Relaxed structures: MoRh8

In MoRh8, every Rh atom was replaced by Cu or Ru. Each began in the structure of MoRh8, and the atoms and the lattice relaxed within its symmetry.

MoCu8 (I4/mmm), unstable to distortion according to a learned potential, relaxed in r2SCAN (VASP):
{"group": "I4/mmm", "cell": {"a": 9.174, "c": 2.596}, "sites": [["Cu", "8h", 0.1722, 0.1722, 0.5], ["Cu", "8i", 0, 0.3332, 0], ["Mo", "2a", 0, 0, 0]]}

MoCu8 (I4/mmm), unstable to distortion according to a learned potential, relaxed in PBEsol (GPAW):
{"group": "I4/mmm", "cell": {"a": 9.139, "c": 2.599}, "sites": [["Cu", "8h", 0.1718, 0.1718, 0.5], ["Cu", "8i", 0, 0.3328, 0], ["Mo", "2a", 0, 0, 0]]}
